Computed properties of Ti2Fe2RhNiAl2 (P-4m2)

This crystal was built from Ti2Fe2RhPtAl2 (P-4m2) by replacing Pt by Ni.

How was it computed?
PBEsol: plane-wave DFT (our DFT code), gave the structure
HSE06: hybrid DFT (our DFT code), at the PBEsol geometry
PET-OMat-S: machine-learned potential, relaxed for itself

Computing times, on virtual CPUs of a shared AMD EPYC server
Method | k-points | One run
PBEsol (our DFT code) | 9×9×6 | 49 s on 1 CPU
r2SCAN (GPAW) | 9×9×6 | not given
HSE06 (our DFT code) | 7×7×5 | 69 s on 4 CPUs
PET-OMat-S | n/a | under 1 s on 1 CPU
PBEsol+DMFT (w2dynamics) | 10×10×8 | not given
One run is the wall time to compute the 8-atom cell from scratch, at fixed geometry with those k-points, plus any analysis of its bands, orbitals and charges, which differs between methods. DMFT's k-points and times are for primitive cells, which can have fewer atoms, and one run covers its bands and all the iterations of its loop.

The properties listed below are for a state with no moment on Fe or Ni. HSE06 tends to make a metal's bands too wide and its moments too large, so a GGA is often nearer to measurement. The density of states is a broadened average over interpolated bands, and can be 20% or more from the value at the Fermi level itself.

What does the calculation predict?
Method | Formation energy (eV/atom) | Volume per atom (Å³) | Bulk modulus (GPa) | Density of states at E_F (states/eV per atom)
PBEsol | −0.671 | 12.47 | n/a | 0.44
HSE06 | n/a | n/a | n/a | 0.35
PET-OMat-S | −0.646 | 12.90 | 180 | n/a

It has no band gap in PBEsol, and the states at the Fermi level are mainly Fe d and Ni d. It has none in HSE06 either. Dynamical mean-field theory (PBEsol+DMFT in w2dynamics; U = 6.6 eV and J = 0.82 eV on Fe d; U = 8.5 eV and J = 0.93 eV on Ni d; U = 4.5 eV and J = 0.67 eV on Rh d; U = 3.7 eV and J = 0.57 eV on Ti d) describes the paramagnet at 600 K. Such results depend on U and J. The paramagnet is a Fermi liquid. It has a mass enhancement of 1.4 and no large unscreened d moment.

What is known of its stability?
At 0 K, PET-OMat-S finds no imaginary vibration in a supercell of 64 atoms.

Where are the atoms?
Tetragonal, P-4m2 (No. 115), with a = 4.132 Å, c = 5.843 Å
Al 2g (1/2, 0, 0.256)
Ti 2g (0, 1/2, 0.255)
Fe 1a (0, 0, 0), 1c (1/2, 1/2, 1/2)
Rh 1b (1/2, 1/2, 0)
Ni 1d (0, 0, 1/2)